Relaxed structures: MgPb2Se3

Biaxial strain was applied to MgPb2Se3 in the (0001) plane. Positive strain is tensile. Indices refer to the conventional cell of the ordered crystal (P-3m1). The atoms and the rest of the lattice relaxed, so that the only stress is the imposed one.

MgPb2Se3 (P-3m1), relaxed in PBEsol (VASP):
{"group": "P-3m1", "cell": {"a": 4.157, "c": 10.312}, "sites": [["Mg", "1b", 0, 0, 0.5], ["Pb", "2d", "1/3", "2/3", 0.8226], ["Se", "1a", 0, 0, 0], ["Se", "2d", "1/3", "2/3", 0.3609]]}

MgPb2Se3 (P-3m1), relaxed in LDA (CP2K):
{"group": "P-3m1", "cell": {"a": 4.119, "c": 10.156}, "sites": [["Mg", "1b", 0, 0, 0.5], ["Pb", "2d", "1/3", "2/3", 0.8246], ["Se", "1a", 0, 0, 0], ["Se", "2d", "1/3", "2/3", 0.3572]]}

MgPb2Se3 (P-3m1), -2.4% biaxial strain in the (0001) plane, relaxed in PBEsol (VASP):
{"group": "P-3m1", "cell": {"a": 4.057, "c": 10.556}, "sites": [["Mg", "1b", 0, 0, 0.5], ["Pb", "2d", "1/3", "2/3", 0.8222], ["Se", "1a", 0, 0, 0], ["Se", "2d", "1/3", "2/3", 0.3611]]}

MgPb2Se3 (P-3m1), -2.4% biaxial strain in the (0001) plane, relaxed in r2SCAN (GPAW):
{"group": "P-3m1", "cell": {"a": 4.086, "c": 10.672}, "sites": [["Mg", "1b", 0, 0, 0.5], ["Pb", "2d", "1/3", "2/3", 0.8221], ["Se", "1a", 0, 0, 0], ["Se", "2d", "1/3", "2/3", 0.3613]]}

MgPb2Se3 (P-3m1), -2.4% biaxial strain in the (0001) plane, relaxed in LDA (CP2K):
{"group": "P-3m1", "cell": {"a": 4.021, "c": 10.387}, "sites": [["Mg", "1b", 0, 0, 0.5], ["Pb", "2d", "1/3", "2/3", 0.824], ["Se", "1a", 0, 0, 0], ["Se", "2d", "1/3", "2/3", 0.3577]]}

MgPb2Se3 (P-3m1), -1.2% biaxial strain in the (0001) plane, relaxed in PBEsol (VASP):
{"group": "P-3m1", "cell": {"a": 4.107, "c": 10.434}, "sites": [["Mg", "1b", 0, 0, 0.5], ["Pb", "2d", "1/3", "2/3", 0.8224], ["Se", "1a", 0, 0, 0], ["Se", "2d", "1/3", "2/3", 0.361]]}

MgPb2Se3 (P-3m1), -1.2% biaxial strain in the (0001) plane, relaxed in r2SCAN (GPAW):
{"group": "P-3m1", "cell": {"a": 4.137, "c": 10.56}, "sites": [["Mg", "1b", 0, 0, 0.5], ["Pb", "2d", "1/3", "2/3", 0.8223], ["Se", "1a", 0, 0, 0], ["Se", "2d", "1/3", "2/3", 0.361]]}

MgPb2Se3 (P-3m1), -1.2% biaxial strain in the (0001) plane, relaxed in LDA (CP2K):
{"group": "P-3m1", "cell": {"a": 4.07, "c": 10.271}, "sites": [["Mg", "1b", 0, 0, 0.5], ["Pb", "2d", "1/3", "2/3", 0.8243], ["Se", "1a", 0, 0, 0], ["Se", "2d", "1/3", "2/3", 0.3574]]}

MgPb2Se3 (P-3m1), +1.2% biaxial strain in the (0001) plane, relaxed in PBEsol (VASP):
{"group": "P-3m1", "cell": {"a": 4.207, "c": 10.189}, "sites": [["Mg", "1b", 0, 0, 0.5], ["Pb", "2d", "1/3", "2/3", 0.8228], ["Se", "1a", 0, 0, 0], ["Se", "2d", "1/3", "2/3", 0.3608]]}

MgPb2Se3 (P-3m1), +1.2% biaxial strain in the (0001) plane, relaxed in r2SCAN (GPAW):
{"group": "P-3m1", "cell": {"a": 4.237, "c": 10.333}, "sites": [["Mg", "1b", 0, 0, 0.5], ["Pb", "2d", "1/3", "2/3", 0.8228], ["Se", "1a", 0, 0, 0], ["Se", "2d", "1/3", "2/3", 0.3605]]}

MgPb2Se3 (P-3m1), +1.2% biaxial strain in the (0001) plane, relaxed in LDA (CP2K):
{"group": "P-3m1", "cell": {"a": 4.169, "c": 10.036}, "sites": [["Mg", "1b", 0, 0, 0.5], ["Pb", "2d", "1/3", "2/3", 0.8248], ["Se", "1a", 0, 0, 0], ["Se", "2d", "1/3", "2/3", 0.357]]}

MgPb2Se3 (P-3m1), +2.4% biaxial strain in the (0001) plane, relaxed in PBEsol (VASP):
{"group": "P-3m1", "cell": {"a": 4.257, "c": 10.063}, "sites": [["Mg", "1b", 0, 0, 0.5], ["Pb", "2d", "1/3", "2/3", 0.8229], ["Se", "1a", 0, 0, 0], ["Se", "2d", "1/3", "2/3", 0.3607]]}

MgPb2Se3 (P-3m1), +2.4% biaxial strain in the (0001) plane, relaxed in r2SCAN (GPAW):
{"group": "P-3m1", "cell": {"a": 4.287, "c": 10.219}, "sites": [["Mg", "1b", 0, 0, 0.5], ["Pb", "2d", "1/3", "2/3", 0.823], ["Se", "1a", 0, 0, 0], ["Se", "2d", "1/3", "2/3", 0.3603]]}

MgPb2Se3 (P-3m1), +2.4% biaxial strain in the (0001) plane, relaxed in LDA (CP2K):
{"group": "P-3m1", "cell": {"a": 4.219, "c": 9.916}, "sites": [["Mg", "1b", 0, 0, 0.5], ["Pb", "2d", "1/3", "2/3", 0.825], ["Se", "1a", 0, 0, 0], ["Se", "2d", "1/3", "2/3", 0.3569]]}

MgPb2Se3 (P-3m1), +2.4% biaxial strain in the (0001) plane, other dimensions held, relaxed in PBEsol (VASP):
{"group": "P-3m1", "cell": {"a": 4.257, "c": 10.312}, "sites": [["Mg", "1b", 0, 0, 0.5], ["Pb", "2d", "1/3", "2/3", 0.8231], ["Se", "1a", 0, 0, 0], ["Se", "2d", "1/3", "2/3", 0.3601]]}

MgPb2Se3 (P-3m1), +2.4% biaxial strain in the (0001) plane, other dimensions held, relaxed in r2SCAN (GPAW):
{"group": "P-3m1", "cell": {"a": 4.287, "c": 10.447}, "sites": [["Mg", "1b", 0, 0, 0.5], ["Pb", "2d", "1/3", "2/3", 0.8231], ["Se", "1a", 0, 0, 0], ["Se", "2d", "1/3", "2/3", 0.3599]]}

MgPb2Se3 (P-3m1), +2.4% biaxial strain in the (0001) plane, other dimensions held, relaxed in LDA (CP2K):
{"group": "P-3m1", "cell": {"a": 4.219, "c": 10.154}, "sites": [["Mg", "1b", 0, 0, 0.5], ["Pb", "2d", "1/3", "2/3", 0.8251], ["Se", "1a", 0, 0, 0], ["Se", "2d", "1/3", "2/3", 0.3564]]}
